Relaxed structures: ZrCuSn

Films of ZrCuSn with (11-20) faces were cut to different thicknesses. Each has the bulk's composition, and bare surfaces. The in-plane lattice was held at the bulk's, and all atoms relaxed.

The (11-20) surface of ZrCuSn (P-6m2), 4.4 Å film, relaxed in r2SCAN:
12
Lattice="6.6889 0 0 0 7.6454 0 0 0 15.1958" pbc="T T F"
Sn 1.672 1.42 6.118
Sn 5.017 1.42 6.118
Cu 1.671 6.247 6.505
Cu 5.018 6.247 6.505
Zr 0 3.801 7.006
Zr 3.344 3.801 7.007
Zr 0 7.624 8.19
Zr 3.344 7.624 8.189
Cu 1.671 2.424 8.69
Cu 5.018 2.424 8.69
Sn 1.672 5.243 9.077
Sn 5.017 5.243 9.077

The (11-20) surface of ZrCuSn (P-6m2), 4.4 Å film, relaxed in PBEsol:
12
Lattice="6.6096 0 0 0 7.5965 0 0 0 15.1958" pbc="T T F"
Sn 1.652 1.408 6.125
Sn 4.957 1.408 6.125
Cu 1.652 6.203 6.517
Cu 4.958 6.203 6.517
Zr 0 3.783 7.002
Zr 3.305 3.783 7.002
Zr 0 7.582 8.194
Zr 3.305 7.581 8.194
Cu 1.652 2.405 8.679
Cu 4.958 2.405 8.679
Sn 1.652 5.207 9.071
Sn 4.957 5.207 9.071

The (11-20) surface of ZrCuSn (P-6m2), 6.6 Å film, relaxed in r2SCAN:
18
Lattice="6.6889 0 0 0 7.6454 0 0 0 17.3915" pbc="T T F"
Sn 1.658 1.277 6.319
Sn 5.031 1.277 6.319
Cu 1.246 6.351 6.51
Cu 5.443 6.351 6.51
Zr 0 3.803 6.646
Zr 3.344 3.634 6.772
Zr 0 0.053 8.696
Zr 3.344 0.29 8.696
Cu 1.375 2.532 8.696
Cu 5.314 2.532 8.696
Sn 1.769 5.185 8.696
Sn 4.92 5.185 8.696
Zr 3.344 3.634 10.619
Zr 0 3.803 10.746
Cu 1.246 6.351 10.882
Cu 5.443 6.351 10.882
Sn 1.658 1.277 11.072
Sn 5.031 1.277 11.072

The (11-20) surface of ZrCuSn (P-6m2), 6.6 Å film, relaxed in PBEsol:
18
Lattice="6.6096 0 0 0 7.5965 0 0 0 17.3915" pbc="T T F"
Sn 1.658 1.272 6.335
Sn 4.951 1.272 6.335
Cu 1.251 6.306 6.512
Cu 5.359 6.306 6.512
Zr 0 3.778 6.644
Zr 3.305 3.651 6.772
Zr 0 0.055 8.696
Zr 3.305 0.238 8.696
Cu 1.361 2.511 8.696
Cu 5.248 2.511 8.696
Sn 1.724 5.143 8.696
Sn 4.886 5.143 8.696
Zr 3.305 3.651 10.619
Zr 0 3.778 10.747
Cu 1.251 6.306 10.88
Cu 5.359 6.306 10.88
Sn 1.658 1.272 11.056
Sn 4.951 1.272 11.056

The (11-20) surface of ZrCuSn (P-6m2), 8.8 Å film, relaxed in r2SCAN:
24
Lattice="6.6889 0 0 0 7.6454 0 0 0 19.5873" pbc="T T F"
Sn 1.631 1.321 6.238
Sn 5.057 1.321 6.238
Zr 0 3.848 6.608
Cu 1.315 6.313 6.564
Cu 5.374 6.313 6.564
Zr 3.344 3.72 6.731
Zr 3.344 0.076 8.419
Zr 0 0.008 8.579
Cu 1.322 2.549 8.617
Cu 5.367 2.549 8.617
Sn 1.765 5.105 8.817
Sn 4.924 5.105 8.817
Sn 1.765 1.282 10.77
Sn 4.924 1.282 10.77
Zr 0 3.831 11.008
Cu 1.322 6.372 10.97
Cu 5.367 6.372 10.97
Zr 3.344 3.899 11.168
Zr 3.344 7.543 12.857
Zr 0 0.025 12.979
Cu 1.315 2.49 13.023
Cu 5.374 2.49 13.023
Sn 1.631 5.144 13.349
Sn 5.057 5.144 13.349

The (11-20) surface of ZrCuSn (P-6m2), 8.8 Å film, relaxed in PBEsol:
24
Lattice="6.6096 0 0 0 7.5965 0 0 0 19.5873" pbc="T T F"
Sn 1.64 1.319 6.263
Sn 4.969 1.319 6.263
Zr 0 3.824 6.621
Cu 1.333 6.266 6.571
Cu 5.277 6.266 6.571
Zr 3.305 3.747 6.74
Zr 3.305 0.049 8.454
Zr 0 0.003 8.564
Cu 1.32 2.531 8.619
Cu 5.29 2.531 8.619
Sn 1.724 5.064 8.83
Sn 4.886 5.064 8.83
Sn 1.724 1.266 10.757
Sn 4.886 1.266 10.757
Zr 0 3.801 11.023
Cu 1.32 6.329 10.969
Cu 5.29 6.329 10.969
Zr 3.305 3.847 11.134
Zr 3.305 7.545 12.847
Zr 0 0.026 12.966
Cu 1.333 2.467 13.017
Cu 5.277 2.467 13.017
Sn 1.64 5.117 13.324
Sn 4.969 5.117 13.324
